Relaxed structures: Ni4Cu3In7

In Ni4Cu3In7, every In atom was replaced by Al or Sn. Each began in the structure of Ni4Cu3In7, and the atoms and the lattice relaxed within its symmetry.

Ni4Cu3In7 (P3m1), unstable to distortion according to a learned potential, relaxed in PBEsol (VASP) (doubtful):
{"group": "P3m1", "cell": {"a": 3.478, "c": 25.463}, "sites": [["Cu", "1b", "1/3", "2/3", 0.1405], ["Cu", "1b", "1/3", "2/3", 0.8192], ["Cu", "1c", "2/3", "1/3", 0.8697], ["In", "1b", "1/3", "2/3", 0.2521], ["In", "1b", "1/3", "2/3", 0.4533], ["In", "1b", "1/3", "2/3", 0.6519], ["In", "1c", "2/3", "1/3", 0.0743], ["In", "1c", "2/3", "1/3", 0.351], ["In", "1c", "2/3", "1/3", 0.5524], ["In", "1c", "2/3", "1/3", 0.751], ["Ni", "1b", "1/3", "2/3", 0.0115], ["Ni", "1b", "1/3", "2/3", 0.9187], ["Ni", "1c", "2/3", "1/3", 0.1885], ["Ni", "1c", "2/3", "1/3", 0.9659]]}

Ni4Cu3Sn7 (P3m1), held on the lattice of Ni4Cu3In7, spin-polarized, relaxed in PBEsol (VASP):
{"group": "P3m1", "cell": {"a": 3.477, "c": 25.477}, "sites": [["Cu", "1b", "1/3", "2/3", 0.1369], ["Cu", "1b", "1/3", "2/3", 0.8212], ["Cu", "1c", "2/3", "1/3", 0.8719], ["Ni", "1b", "1/3", "2/3", 0.0148], ["Ni", "1b", "1/3", "2/3", 0.9207], ["Ni", "1c", "2/3", "1/3", 0.1877], ["Ni", "1c", "2/3", "1/3", 0.9672], ["Sn", "1b", "1/3", "2/3", 0.2482], ["Sn", "1b", "1/3", "2/3", 0.4506], ["Sn", "1b", "1/3", "2/3", 0.6523], ["Sn", "1c", "2/3", "1/3", 0.0735], ["Sn", "1c", "2/3", "1/3", 0.349], ["Sn", "1c", "2/3", "1/3", 0.5517], ["Sn", "1c", "2/3", "1/3", 0.7544]]}
